Relaxed structures: InGa5P2As4

In InGa5P2As4, one Ga atom in 10 (site 1 of 5) was replaced by Cd, Sn or Hg. All runs used one cell of 24 atoms, in which the atoms and the lattice relaxed.

InGa5P2As4 (Pmm2), relaxed in r2SCAN:
{"group": "Pmm2", "cell": {"a": 4.0, "b": 4.0, "c": 17.071}, "sites": [["As", "1b", 0, 0.5, 0.4263], ["As", "1b", 0, 0.5, 0.7579], ["As", "1c", 0.5, 0, 0.2326], ["As", "1c", 0.5, 0, 0.5919], ["Ga", "1a", 0, 0, 0.675], ["Ga", "1a", 0, 0, 0.9956], ["Ga", "1d", 0.5, 0.5, 0.1504], ["Ga", "1d", 0.5, 0.5, 0.5087], ["Ga", "1d", 0.5, 0.5, 0.841], ["In", "1a", 0, 0, 0.3294], ["P", "1b", 0, 0.5, 0.0729], ["P", "1c", 0.5, 0, 0.9183]]}

Cd substituting for Ga (site 1 of 5) in InGa5P2As4 (Pmm2), 1 in 10, relaxed in r2SCAN:
24
Lattice="-4.0155 4.0196 0 4.0155 4.0196 0 0 -4.0196 -17.2083" pbc="T T T"
Ga 0 0 -17.129
Cd 0 4.02 -17.129
P 0 -1.912 -15.717
P 0 1.912 -15.717
Ga -2.008 2.01 -14.448
Ga 2.008 2.01 -14.448
As -2.036 0 -13.001
As 2.036 0 -13.001
Ga 0 0 -11.631
Ga 0 4.02 -11.572
As 0 -1.994 -10.176
As 0 1.994 -10.176
Ga -2.008 2.01 -8.757
Ga 2.008 2.01 -8.757
As -1.982 4.02 -7.354
As 1.982 4.02 -7.354
In 0 0 -5.727
In 0 4.02 -5.64
As 0 1.971 -4.047
As 0 6.068 -4.047
Ga -2.008 2.01 -2.605
Ga 2.008 2.01 -2.605
P -1.909 4.02 -1.335
P 1.909 4.02 -1.335

Cd substituting for Ga (site 1 of 5) in InGa5P2As4 (Pmm2), 1 in 10, relaxed in PBEsol:
24
Lattice="-4.0055 4.01 0 4.0055 4.01 0 0 -4.01 -17.1477" pbc="T T T"
Ga 0 0 -17.069
Cd 0 4.01 -17.07
P 0 -1.916 -15.676
P 0 1.916 -15.676
Ga -2.003 2.005 -14.409
Ga 2.003 2.005 -14.409
As -2.032 0 -12.967
As 2.032 0 -12.967
Ga 0 0 -11.599
Ga 0 4.01 -11.534
As 0 -1.987 -10.142
As 0 1.987 -10.142
Ga -2.003 2.005 -8.724
Ga 2.003 2.005 -8.724
As -1.972 4.01 -7.321
As 1.972 4.01 -7.321
In 0 0 -5.706
In 0 4.01 -5.607
As 0 1.963 -4.024
As 0 6.057 -4.024
Ga -2.003 2.005 -2.586
Ga 2.003 2.005 -2.586
P -1.913 4.01 -1.318
P 1.913 4.01 -1.318

Sn substituting for Ga (site 1 of 5) in InGa5P2As4 (Pmm2), 1 in 10, relaxed in r2SCAN:
24
Lattice="-4.0498 4.0758 0 4.0498 4.0758 0 0 -4.0758 -17.0424" pbc="T T T"
Ga 0 0 -16.973
Sn 0 4.076 -16.921
P 0 -1.902 -15.571
P 0 1.902 -15.571
Ga -2.025 2.038 -14.266
Ga 2.025 2.038 -14.266
As -2.046 0 -12.886
As 2.046 0 -12.886
Ga 0 0 -11.494
Ga 0 4.076 -11.454
As 0 -2.029 -10.082
As 0 2.029 -10.082
Ga -2.025 2.038 -8.669
Ga 2.025 2.038 -8.669
As -2.014 4.076 -7.281
As 2.014 4.076 -7.281
In 0 0 -5.662
In 0 4.076 -5.626
As 0 2.022 -4.005
As 0 6.13 -4.005
Ga -2.025 2.038 -2.625
Ga 2.025 2.038 -2.625
P -1.932 4.076 -1.326
P 1.932 4.076 -1.326

Sn substituting for Ga (site 1 of 5) in InGa5P2As4 (Pmm2), 1 in 10, relaxed in PBEsol:
24
Lattice="-4.0488 4.0583 0 4.0488 4.0583 0 0 -4.0583 -16.9997" pbc="T T T"
Ga 0 0 -16.928
Sn 0 4.058 -16.907
P 0 -1.908 -15.529
P 0 1.908 -15.529
Ga -2.024 2.029 -14.235
Ga 2.024 2.029 -14.235
As -2.043 0 -12.854
As 2.043 0 -12.854
Ga 0 0 -11.466
Ga 0 4.058 -11.427
As 0 -2.019 -10.053
As 0 2.019 -10.053
Ga -2.024 2.029 -8.645
Ga 2.024 2.029 -8.645
As -2.01 4.058 -7.256
As 2.01 4.058 -7.256
In 0 0 -5.652
In 0 4.058 -5.605
As 0 2.009 -3.992
As 0 6.107 -3.992
Ga -2.024 2.029 -2.617
Ga 2.024 2.029 -2.617
P -1.92 4.058 -1.323
P 1.92 4.058 -1.323

Hg substituting for Ga (site 1 of 5) in InGa5P2As4 (Pmm2), 1 in 10, relaxed in r2SCAN:
24
Lattice="-4.0206 4.0224 0 4.0206 4.0224 0 0 -4.0224 -17.1581" pbc="T T T"
Ga 0 0 -17.081
Hg 0 4.022 -17.079
P 0 -1.916 -15.681
P 0 1.916 -15.681
Ga -2.01 2.011 -14.41
Ga 2.01 2.011 -14.41
As -2.037 0 -12.97
As 2.037 0 -12.97
Ga 0 0 -11.597
Ga 0 4.022 -11.542
As 0 -1.996 -10.147
As 0 1.996 -10.147
Ga -2.01 2.011 -8.731
Ga 2.01 2.011 -8.731
As -1.986 4.022 -7.329
As 1.986 4.022 -7.329
In 0 0 -5.707
In 0 4.022 -5.625
As 0 1.975 -4.027
As 0 6.07 -4.027
Ga -2.01 2.011 -2.596
Ga 2.01 2.011 -2.596
P -1.915 4.022 -1.322
P 1.915 4.022 -1.322

Hg substituting for Ga (site 1 of 5) in InGa5P2As4 (Pmm2), 1 in 10, relaxed in PBEsol:
24
Lattice="-4.0096 4.0128 0 4.0096 4.0128 0 0 -4.0128 -17.1092" pbc="T T T"
Ga 0 0 -17.032
Hg 0 4.013 -17.032
P 0 -1.92 -15.648
P 0 1.92 -15.648
Ga -2.005 2.006 -14.379
Ga 2.005 2.006 -14.379
As -2.032 0 -12.942
As 2.032 0 -12.942
Ga 0 0 -11.572
Ga 0 4.013 -11.511
As 0 -1.989 -10.12
As 0 1.989 -10.12
Ga -2.005 2.006 -8.704
Ga 2.005 2.006 -8.704
As -1.976 4.013 -7.302
As 1.976 4.013 -7.302
In 0 0 -5.69
In 0 4.013 -5.597
As 0 1.967 -4.01
As 0 6.059 -4.01
Ga -2.005 2.006 -2.58
Ga 2.005 2.006 -2.58
P -1.917 4.013 -1.309
P 1.917 4.013 -1.309
